Relaxed structures: LaRhH6

In LaRhH6, every La atom was replaced by Y, Gd or Lu. Each began in the structure of LaRhH6, and the atoms and the lattice relaxed within its symmetry.

LaRhH6 (R-3m), relaxed in SG4 (VASP):
{"group": "R-3m", "cell": {"a": 4.599, "c": 11.397}, "sites": [["H", "18h", 0.019, 0.5095, 0.9095], ["La", "3a", 0, 0, 0], ["Rh", "3b", 0, 0, 0.5]]}

LaRhH6 (R-3m), relaxed in revM06 (VASP):
{"group": "R-3m", "cell": {"a": 4.684, "c": 11.919}, "sites": [["H", "18h", 0.0064, 0.5032, 0.9077], ["La", "3a", 0, 0, 0], ["Rh", "3b", 0, 0, 0.5]]}

YRhH6 (R-3m), relaxed in revM06 (VASP):
{"group": "R-3m", "cell": {"a": 4.445, "c": 11.682}, "sites": [["H", "18h", 0.0161, 0.508, 0.9115], ["Rh", "3b", 0, 0, 0.5], ["Y", "3a", 0, 0, 0]]}

GdRhH6 (R-3m), spin-polarized, relaxed in r2SCAN (VASP):
{"group": "R-3m", "cell": {"a": 4.464, "c": 11.647}, "sites": [["Gd", "3a", 0, 0, 0], ["H", "18h", 0.0163, 0.5082, 0.912], ["Rh", "3b", 0, 0, 0.5]]}

GdRhH6 (R-3m), spin-polarized, relaxed in HSE06 (our DFT code):
{"group": "R-3m", "cell": {"a": 4.466, "c": 11.631}, "sites": [["Gd", "3a", 0, 0, 0], ["H", "18h", 0.0166, 0.5083, 0.9114], ["Rh", "3b", 0, 0, 0.5]]}

GdRhH6 (R-3m), spin-polarized, relaxed in revM06 (VASP):
{"group": "R-3m", "cell": {"a": 4.495, "c": 11.711}, "sites": [["Gd", "3a", 0, 0, 0], ["H", "18h", 0.0146, 0.5073, 0.9105], ["Rh", "3b", 0, 0, 0.5]]}

LuRhH6 (R-3m), relaxed in SG4 (VASP):
{"group": "R-3m", "cell": {"a": 4.31, "c": 11.231}, "sites": [["H", "18h", 0.0327, 0.5164, 0.9136], ["Lu", "3a", 0, 0, 0], ["Rh", "3b", 0, 0, 0.5]]}

LuRhH6 (R-3m), relaxed in HSE06 (our DFT code):
{"group": "R-3m", "cell": {"a": 4.347, "c": 11.549}, "sites": [["H", "18h", 0.0219, 0.511, 0.9131], ["Lu", "3a", 0, 0, 0], ["Rh", "3b", 0, 0, 0.5]]}

LuRhH6 (R-3m), held on the lattice of LaRhH6, relaxed in PBEsol (our DFT code):
{"group": "R-3m", "cell": {"a": 4.609, "c": 11.506}, "sites": [["H", "18h", 0.0091, 0.5046, 0.9137], ["Lu", "3a", 0, 0, 0], ["Rh", "3b", 0, 0, 0.5]]}

LuRhH6 (R-3m), held on the lattice of LaRhH6, relaxed in r2SCAN (VASP):
{"group": "R-3m", "cell": {"a": 4.654, "c": 11.825}, "sites": [["H", "18h", 0.0011, 0.5005, 0.9129], ["Lu", "3a", 0, 0, 0], ["Rh", "3b", 0, 0, 0.5]]}

LuRhH6 (R-3m), held on the lattice of LaRhH6, relaxed in HSE06 (our DFT code):
{"group": "R-3m", "cell": {"a": 4.644, "c": 11.801}, "sites": [["H", "18h", 0.0021, 0.501, 0.9124], ["Lu", "3a", 0, 0, 0], ["Rh", "3b", 0, 0, 0.5]]}
